Relaxed structures: V4ZnGeC2

In V4ZnGeC2, one C atom in 8 was replaced by B, N or S. All runs used one cell of 32 atoms, in which the atoms and the lattice relaxed.

V4ZnGeC2 (P-6m2), relaxed in r2SCAN+SOC:
{"group": "P-6m2", "cell": {"a": 2.951, "c": 12.533}, "sites": [["C", "2i", "2/3", "1/3", 0.2539], ["Ge", "1d", "1/3", "2/3", 0.5], ["V", "2g", 0, 0, 0.3419], ["V", "2h", "1/3", "2/3", 0.1709], ["Zn", "1a", 0, 0, 0]]}

V4ZnGeC2 (P-6m2), relaxed in HSE06:
{"group": "P-6m2", "cell": {"a": 2.937, "c": 12.491}, "sites": [["C", "2h", "1/3", "2/3", 0.255], ["Ge", "1f", "2/3", "1/3", 0.5], ["V", "2g", 0, 0, 0.3424], ["V", "2i", "2/3", "1/3", 0.174], ["Zn", "1a", 0, 0, 0]]}

B substituting for C in V4ZnGeC2 (P-6m2), 1 in 8, relaxed in r2SCAN:
{"group": "P3m1", "cell": {"a": 5.912, "c": 12.555}, "sites": [["B", "1a", 0, 0, 0.2532], ["C", "1a", 0, 0, 0.7463], ["C", "3d", 0.0001, 0.5001, 0.7463], ["C", "3d", 0.0005, 0.5002, 0.2539], ["Ge", "1b", "1/3", "2/3", 0.5013], ["Ge", "3d", 0.3345, 0.1673, 0.5005], ["V", "1b", "1/3", "2/3", 0.1711], ["V", "1b", "1/3", "2/3", 0.8286], ["V", "1c", "2/3", "1/3", 0.3415], ["V", "1c", "2/3", "1/3", 0.6589], ["V", "3d", 0.1665, 0.333, 0.6584], ["V", "3d", 0.1689, 0.3379, 0.3435], ["V", "3d", 0.333, 0.1665, 0.829], ["V", "3d", 0.3402, 0.1701, 0.1691], ["Zn", "1c", "2/3", "1/3", 0.998], ["Zn", "3d", 0.1672, 0.3344, 0.9998]]}

B substituting for C in V4ZnGeC2 (P-6m2), 1 in 8, relaxed in PBEsol:
{"group": "P3m1", "cell": {"a": 5.869, "c": 12.511}, "sites": [["B", "1a", 0, 0, 0.253], ["C", "1a", 0, 0, 0.7466], ["C", "3d", 0.0001, 0.5001, 0.7466], ["C", "3d", 0.0004, 0.5002, 0.2536], ["Ge", "1b", "1/3", "2/3", 0.5015], ["Ge", "3d", 0.3344, 0.1672, 0.5005], ["V", "1b", "1/3", "2/3", 0.1704], ["V", "1b", "1/3", "2/3", 0.8294], ["V", "1c", "2/3", "1/3", 0.341], ["V", "1c", "2/3", "1/3", 0.6593], ["V", "3d", 0.1665, 0.333, 0.6589], ["V", "3d", 0.1693, 0.3386, 0.3431], ["V", "3d", 0.333, 0.1665, 0.8296], ["V", "3d", 0.3404, 0.1702, 0.1683], ["Zn", "1c", "2/3", "1/3", 0.998], ["Zn", "3d", 0.1672, 0.3343, 0.9998]]}

B substituting for C in V4ZnGeC2 (P-6m2), 1 in 8, relaxed in r2SCAN+SOC:
{"group": "P3m1", "cell": {"a": 5.913, "c": 12.554}, "sites": [["B", "1a", 0, 0, 0.2532], ["C", "1a", 0, 0, 0.7463], ["C", "3d", 0.0001, 0.5001, 0.7463], ["C", "3d", 0.0005, 0.5002, 0.2539], ["Ge", "1b", "1/3", "2/3", 0.5013], ["Ge", "3d", 0.3345, 0.1673, 0.5005], ["V", "1b", "1/3", "2/3", 0.1711], ["V", "1b", "1/3", "2/3", 0.8287], ["V", "1c", "2/3", "1/3", 0.3415], ["V", "1c", "2/3", "1/3", 0.6589], ["V", "3d", 0.1665, 0.333, 0.6584], ["V", "3d", 0.1689, 0.3379, 0.3435], ["V", "3d", 0.333, 0.1665, 0.829], ["V", "3d", 0.3402, 0.1701, 0.1691], ["Zn", "1c", "2/3", "1/3", 0.998], ["Zn", "3d", 0.1672, 0.3344, 0.9998]]}

B substituting for C in V4ZnGeC2 (P-6m2), 1 in 8, relaxed in HSE06:
{"group": "P3m1", "cell": {"a": 5.888, "c": 12.505}, "sites": [["B", "1a", 0, 0, 0.2542], ["C", "1a", 0, 0, 0.7451], ["C", "3d", 0.0002, 0.5001, 0.7451], ["C", "3d", 0.001, 0.5005, 0.2551], ["Ge", "1b", "1/3", "2/3", 0.5013], ["Ge", "3d", 0.3345, 0.1672, 0.5006], ["V", "1b", "1/3", "2/3", 0.174], ["V", "1b", "1/3", "2/3", 0.8256], ["V", "1c", "2/3", "1/3", 0.3419], ["V", "1c", "2/3", "1/3", 0.6583], ["V", "3d", 0.1665, 0.333, 0.6578], ["V", "3d", 0.1691, 0.3381, 0.344], ["V", "3d", 0.3331, 0.1665, 0.8259], ["V", "3d", 0.3411, 0.1706, 0.1723], ["Zn", "1c", "2/3", "1/3", 0.9977], ["Zn", "3d", 0.1669, 0.3337, 0.9998]]}

N substituting for C in V4ZnGeC2 (P-6m2), 1 in 8, relaxed in r2SCAN:
{"group": "P3m1", "cell": {"a": 5.896, "c": 12.519}, "sites": [["C", "1a", 0, 0, 0.746], ["C", "3d", 0.5, 0, 0.746], ["C", "3d", 0.5001, 0.0001, 0.2538], ["Ge", "1b", "1/3", "2/3", 0.499], ["Ge", "3d", 0.3327, 0.1664, 0.4997], ["N", "1a", 0, 0, 0.2545], ["V", "1b", "1/3", "2/3", 0.1706], ["V", "1b", "1/3", "2/3", 0.8296], ["V", "1c", "2/3", "1/3", 0.342], ["V", "1c", "2/3", "1/3", 0.6576], ["V", "3d", 0.1664, 0.3328, 0.3414], ["V", "3d", 0.1668, 0.3336, 0.6579], ["V", "3d", 0.3307, 0.1654, 0.1717], ["V", "3d", 0.3336, 0.1668, 0.8292], ["Zn", "1c", "2/3", "1/3", 0.0013], ["Zn", "3d", 0.1663, 0.3325, 0.0001]]}

N substituting for C in V4ZnGeC2 (P-6m2), 1 in 8, relaxed in PBEsol:
{"group": "P3m1", "cell": {"a": 5.852, "c": 12.481}, "sites": [["C", "1a", 0, 0, 0.7463], ["C", "3d", 0.5, 0, 0.2535], ["C", "3d", 0.5, 0, 0.7464], ["Ge", "1b", "1/3", "2/3", 0.499], ["Ge", "3d", 0.3329, 0.1664, 0.4997], ["N", "1a", 0, 0, 0.2538], ["V", "1b", "1/3", "2/3", 0.1698], ["V", "1b", "1/3", "2/3", 0.8302], ["V", "1c", "2/3", "1/3", 0.3415], ["V", "1c", "2/3", "1/3", 0.6583], ["V", "3d", 0.1661, 0.3321, 0.3407], ["V", "3d", 0.1668, 0.3336, 0.6585], ["V", "3d", 0.3308, 0.1654, 0.1711], ["V", "3d", 0.3335, 0.1668, 0.83], ["Zn", "1c", "2/3", "1/3", 0.0012], ["Zn", "3d", 0.1661, 0.3323, 0.0001]]}

N substituting for C in V4ZnGeC2 (P-6m2), 1 in 8, relaxed in r2SCAN+SOC:
{"group": "P3m1", "cell": {"a": 5.897, "c": 12.517}, "sites": [["C", "1a", 0, 0, 0.746], ["C", "3d", 0.5, 0, 0.7461], ["C", "3d", 0.5001, 0.0001, 0.2538], ["Ge", "1b", "1/3", "2/3", 0.499], ["Ge", "3d", 0.3327, 0.1663, 0.4997], ["N", "1a", 0, 0, 0.2544], ["V", "1b", "1/3", "2/3", 0.1705], ["V", "1b", "1/3", "2/3", 0.8296], ["V", "1c", "2/3", "1/3", 0.342], ["V", "1c", "2/3", "1/3", 0.6576], ["V", "3d", 0.1664, 0.3328, 0.3414], ["V", "3d", 0.1668, 0.3337, 0.658], ["V", "3d", 0.3307, 0.1654, 0.1717], ["V", "3d", 0.3336, 0.1668, 0.8292], ["Zn", "1c", "2/3", "1/3", 0.0013], ["Zn", "3d", 0.1661, 0.3323, 0.0001]]}

N substituting for C in V4ZnGeC2 (P-6m2), 1 in 8, relaxed in HSE06:
{"group": "P3m1", "cell": {"a": 5.866, "c": 12.479}, "sites": [["C", "1a", 0, 0, 0.7449], ["C", "3d", 0.5002, 0.0003, 0.745], ["C", "3d", 0.5004, 0.0007, 0.2546], ["Ge", "1b", "1/3", "2/3", 0.4991], ["Ge", "3d", 0.3324, 0.1662, 0.4996], ["N", "1a", 0, 0, 0.2561], ["V", "1b", "1/3", "2/3", 0.1734], ["V", "1b", "1/3", "2/3", 0.8269], ["V", "1c", "2/3", "1/3", 0.3425], ["V", "1c", "2/3", "1/3", 0.6568], ["V", "3d", 0.1665, 0.333, 0.3419], ["V", "3d", 0.1669, 0.3338, 0.6575], ["V", "3d", 0.329, 0.1645, 0.1746], ["V", "3d", 0.3333, 0.1667, 0.8263], ["Zn", "1c", "2/3", "1/3", 0.0019], ["Zn", "3d", 0.1672, 0.3345, 0]]}

S substituting for C in V4ZnGeC2 (P-6m2), 1 in 8, relaxed in r2SCAN:
{"group": "P3m1", "cell": {"a": 6.002, "c": 12.466}, "sites": [["C", "1a", 0, 0, 0.7446], ["C", "3d", 0.0014, 0.5007, 0.2569], ["C", "3d", 0.5002, 0.0004, 0.7455], ["Ge", "1b", "1/3", "2/3", 0.5023], ["Ge", "3d", 0.3364, 0.1682, 0.5018], ["S", "1a", 0, 0, 0.2474], ["V", "1b", "1/3", "2/3", 0.1735], ["V", "1b", "1/3", "2/3", 0.826], ["V", "1c", "2/3", "1/3", 0.344], ["V", "1c", "2/3", "1/3", 0.6592], ["V", "3d", 0.1665, 0.3329, 0.6581], ["V", "3d", 0.1747, 0.3493, 0.3489], ["V", "3d", 0.3316, 0.1658, 0.8272], ["V", "3d", 0.3637, 0.1818, 0.1664], ["Zn", "1c", "2/3", "1/3", 0.9916], ["Zn", "3d", 0.17, 0.34, 0.9989]]}

S substituting for C in V4ZnGeC2 (P-6m2), 1 in 8, relaxed in PBEsol:
{"group": "P3m1", "cell": {"a": 5.951, "c": 12.442}, "sites": [["C", "1a", 0, 0, 0.7452], ["C", "3d", 0.0012, 0.5006, 0.2562], ["C", "3d", 0.5001, 0.0002, 0.7461], ["Ge", "1b", "1/3", "2/3", 0.5029], ["Ge", "3d", 0.3361, 0.168, 0.5017], ["S", "1a", 0, 0, 0.2473], ["V", "1b", "1/3", "2/3", 0.1722], ["V", "1b", "1/3", "2/3", 0.8276], ["V", "1c", "2/3", "1/3", 0.343], ["V", "1c", "2/3", "1/3", 0.6598], ["V", "3d", 0.1665, 0.3331, 0.6589], ["V", "3d", 0.1751, 0.3502, 0.3478], ["V", "3d", 0.3318, 0.1659, 0.8281], ["V", "3d", 0.3633, 0.1817, 0.1656], ["Zn", "1c", "2/3", "1/3", 0.9918], ["Zn", "3d", 0.1691, 0.3381, 0.999]]}

S substituting for C in V4ZnGeC2 (P-6m2), 1 in 8, relaxed in r2SCAN+SOC:
{"group": "P3m1", "cell": {"a": 6.003, "c": 12.462}, "sites": [["C", "1a", 0, 0, 0.7446], ["C", "3d", 0.0014, 0.5007, 0.2569], ["C", "3d", 0.5002, 0.0005, 0.7456], ["Ge", "1b", "1/3", "2/3", 0.5023], ["Ge", "3d", 0.3363, 0.1682, 0.5018], ["S", "1a", 0, 0, 0.2473], ["V", "1b", "1/3", "2/3", 0.1735], ["V", "1b", "1/3", "2/3", 0.8261], ["V", "1c", "2/3", "1/3", 0.344], ["V", "1c", "2/3", "1/3", 0.6592], ["V", "3d", 0.1665, 0.333, 0.6581], ["V", "3d", 0.1746, 0.3492, 0.3489], ["V", "3d", 0.3315, 0.1658, 0.8272], ["V", "3d", 0.3637, 0.1819, 0.1664], ["Zn", "1c", "2/3", "1/3", 0.9916], ["Zn", "3d", 0.17, 0.34, 0.9989]]}

S substituting for C in V4ZnGeC2 (P-6m2), 1 in 8, relaxed in HSE06:
{"group": "P3m1", "cell": {"a": 5.99, "c": 12.37}, "sites": [["C", "1a", 0, 0, 0.7417], ["C", "3d", 0.002, 0.501, 0.2591], ["C", "3d", 0.5004, 0.0009, 0.7439], ["Ge", "1b", "1/3", "2/3", 0.5015], ["Ge", "3d", 0.336, 0.168, 0.5022], ["S", "1a", 0, 0, 0.2476], ["V", "1b", "1/3", "2/3", 0.1772], ["V", "1b", "1/3", "2/3", 0.8217], ["V", "1c", "2/3", "1/3", 0.3457], ["V", "1c", "2/3", "1/3", 0.6592], ["V", "3d", 0.1667, 0.3334, 0.6575], ["V", "3d", 0.1737, 0.3474, 0.35], ["V", "3d", 0.3302, 0.1651, 0.8232], ["V", "3d", 0.3648, 0.1824, 0.17], ["Zn", "1c", "2/3", "1/3", 0.9901], ["Zn", "3d", 0.1688, 0.3376, 0.9991]]}
